Relaxed structures: La2AgCu

Films of La2AgCu with (110) faces were cut to different thicknesses. Each has the bulk's composition, and bare surfaces. The in-plane lattice was held at the bulk's, and all atoms relaxed.

La2AgCu (P4/mmm), relaxed in PBEsol:
{"group": "P4/mmm", "cell": {"a": 3.69, "c": 7.206}, "sites": [["Ag", "1d", 0.5, 0.5, 0.5], ["Cu", "1c", 0.5, 0.5, 0], ["La", "2g", 0, 0, 0.2289]]}

La2AgCu (P4/mmm), relaxed in r2SCAN+SOC:
{"group": "P4/mmm", "cell": {"a": 3.732, "c": 7.432}, "sites": [["Ag", "1d", 0.5, 0.5, 0.5], ["Cu", "1c", 0.5, 0.5, 0], ["La", "2g", 0, 0, 0.2322]]}

The (110) surface of La2AgCu (P4/mmm), 5.2 Å film, relaxed in r2SCAN:
8
Lattice="7.4273 0 0 0 5.2806 0 0 0 15.6193" pbc="T T F"
La 1.763 2.64 6.414
La 5.664 2.64 6.414
Ag 3.714 0 6.859
Cu 0 0 6.963
Cu 0 2.64 8.656
Ag 3.714 2.64 8.76
La 1.763 0 9.205
La 5.664 0 9.205

The (110) surface of La2AgCu (P4/mmm), 5.2 Å film, relaxed in PBEsol:
8
Lattice="7.2072 0 0 0 5.2188 0 0 0 15.6193" pbc="T T F"
La 1.721 2.609 6.396
La 5.487 2.609 6.396
Ag 3.604 0 6.863
Cu 0 0 6.973
Cu 0 2.609 8.646
Ag 3.604 2.609 8.756
La 1.721 0 9.223
La 5.487 0 9.223

The (110) surface of La2AgCu (P4/mmm), 5.2 Å film, relaxed in r2SCAN+SOC:
8
Lattice="7.4314 0 0 0 5.2781 0 0 0 15.6193" pbc="T T F"
La 1.765 2.639 6.41
La 5.666 2.639 6.41
Ag 3.716 0 6.865
Cu 0 0 6.967
Cu 0 2.639 8.652
Ag 3.716 2.639 8.754
La 1.765 0 9.21
La 5.666 0 9.21

The (110) surface of La2AgCu (P4/mmm), 7.9 Å film, relaxed in r2SCAN:
12
Lattice="7.4273 0 0 0 5.2806 0 0 0 18.2386" pbc="T T F"
La 1.736 2.64 6.491
La 5.692 2.64 6.491
Ag 3.714 0 6.673
Cu 0 0 6.766
La 1.752 0 9.119
La 5.675 0 9.119
Cu 0 2.64 9.119
Ag 3.714 2.64 9.119
Cu 0 0 11.473
Ag 3.714 0 11.566
La 1.736 2.64 11.747
La 5.692 2.64 11.747

The (110) surface of La2AgCu (P4/mmm), 7.9 Å film, relaxed in PBEsol:
12
Lattice="7.2072 0 0 0 5.2188 0 0 0 18.2386" pbc="T T F"
La 1.677 2.609 6.504
La 5.531 2.609 6.504
Ag 3.604 0 6.677
Cu 0 0 6.768
La 1.701 0 9.119
La 5.506 0 9.119
Cu 0 2.609 9.119
Ag 3.604 2.609 9.119
Cu 0 0 11.47
Ag 3.604 0 11.561
La 1.677 2.609 11.735
La 5.531 2.609 11.735

The (110) surface of La2AgCu (P4/mmm), 7.9 Å film, relaxed in r2SCAN+SOC:
12
Lattice="7.4314 0 0 0 5.2781 0 0 0 18.2386" pbc="T T F"
La 1.737 2.639 6.49
La 5.694 2.639 6.49
Ag 3.716 0 6.676
Cu 0 0 6.766
La 1.752 0 9.119
La 5.68 0 9.119
Cu 0 2.639 9.119
Ag 3.716 2.639 9.119
Cu 0 0 11.473
Ag 3.716 0 11.563
La 1.737 2.639 11.748
La 5.694 2.639 11.748

The (110) surface of La2AgCu (P4/mmm), 10.5 Å film, relaxed in r2SCAN:
16
Lattice="7.4273 0 0 0 5.2806 0 0 0 20.8579" pbc="T T F"
La 1.746 2.64 6.383
La 5.681 2.64 6.383
Ag 3.714 0 6.844
Cu 0 0 6.882
Cu 0 2.64 8.735
Ag 3.714 2.64 8.81
La 1.724 0 9.286
La 5.703 0 9.286
La 1.724 2.64 11.572
La 5.703 2.64 11.572
Ag 3.714 0 12.048
Cu 0 0 12.123
Cu 0 2.64 13.976
Ag 3.714 2.64 14.013
La 1.746 0 14.475
La 5.681 0 14.475

The (110) surface of La2AgCu (P4/mmm), 10.5 Å film, relaxed in PBEsol:
16
Lattice="7.2072 0 0 0 5.2188 0 0 0 20.8579" pbc="T T F"
La 1.698 2.609 6.423
La 5.509 2.609 6.423
Cu 0 0 6.927
Ag 3.604 0 6.931
Cu 0 2.609 8.743
Ag 3.604 2.609 8.825
La 1.653 0 9.362
La 5.555 0 9.362
La 1.653 2.609 11.496
La 5.555 2.609 11.496
Ag 3.604 0 12.033
Cu 0 0 12.115
Cu 0 2.609 13.931
Ag 3.604 2.609 13.927
La 1.698 0 14.435
La 5.509 0 14.435

The (110) surface of La2AgCu (P4/mmm), 10.5 Å film, relaxed in r2SCAN+SOC:
16
Lattice="7.4314 0 0 0 5.2781 0 0 0 20.8579" pbc="T T F"
La 1.749 2.639 6.384
La 5.683 2.639 6.384
Ag 3.716 0 6.845
Cu 0 0 6.885
Cu 0 2.639 8.737
Ag 3.716 2.639 8.809
La 1.728 0 9.285
La 5.704 0 9.285
La 1.728 2.639 11.573
La 5.704 2.639 11.573
Ag 3.716 0 12.049
Cu 0 0 12.121
Cu 0 2.639 13.973
Ag 3.716 2.639 14.013
La 1.749 0 14.473
La 5.683 0 14.473

The (110) surface of La2AgCu (P4/mmm), 13.1 Å film, relaxed in r2SCAN:
20
Lattice="7.4273 0 0 0 5.2806 0 0 0 23.4771" pbc="T T F"
La 1.758 2.64 6.4
La 5.669 2.64 6.4
Ag 3.714 0 6.742
Cu 0 0 6.822
Cu 0 2.64 8.796
Ag 3.714 2.64 8.927
La 1.749 0 9.187
La 5.678 0 9.187
Cu 0 0 11.739
Ag 3.714 0 11.739
La 1.653 2.64 11.739
La 5.775 2.64 11.739
La 1.749 0 14.29
La 5.678 0 14.29
Ag 3.714 2.64 14.55
Cu 0 2.64 14.681
Cu 0 0 16.655
Ag 3.714 0 16.735
La 1.758 2.64 17.077
La 5.669 2.64 17.077

The (110) surface of La2AgCu (P4/mmm), 13.1 Å film, relaxed in PBEsol:
20
Lattice="7.2072 0 0 0 5.2188 0 0 0 23.4771" pbc="T T F"
La 1.719 2.609 6.442
La 5.489 2.609 6.442
Ag 3.604 0 6.786
Cu 0 0 6.86
Cu 0 2.609 8.832
Ag 3.604 2.609 8.97
La 1.697 0 9.223
La 5.51 0 9.223
Cu 0 0 11.739
Ag 3.604 0 11.739
La 1.575 2.609 11.739
La 5.632 2.609 11.739
La 1.697 0 14.254
La 5.51 0 14.254
Ag 3.604 2.609 14.508
Cu 0 2.609 14.646
Cu 0 0 16.617
Ag 3.604 0 16.691
La 1.719 2.609 17.035
La 5.489 2.609 17.035

The (110) surface of La2AgCu (P4/mmm), 13.1 Å film, relaxed in r2SCAN+SOC:
20
Lattice="7.4314 0 0 0 5.2781 0 0 0 23.4771" pbc="T T F"
La 1.76 2.639 6.4
La 5.671 2.639 6.4
Ag 3.716 0 6.748
Cu 0 0 6.826
Cu 0 2.639 8.796
Ag 3.716 2.639 8.924
La 1.75 0 9.19
La 5.681 0 9.19
Cu 0 0 11.739
Ag 3.716 0 11.739
La 1.657 2.639 11.739
La 5.774 2.639 11.739
La 1.75 0 14.287
La 5.681 0 14.287
Ag 3.716 2.639 14.553
Cu 0 2.639 14.681
Cu 0 0 16.651
Ag 3.716 0 16.73
La 1.76 2.639 17.077
La 5.671 2.639 17.077
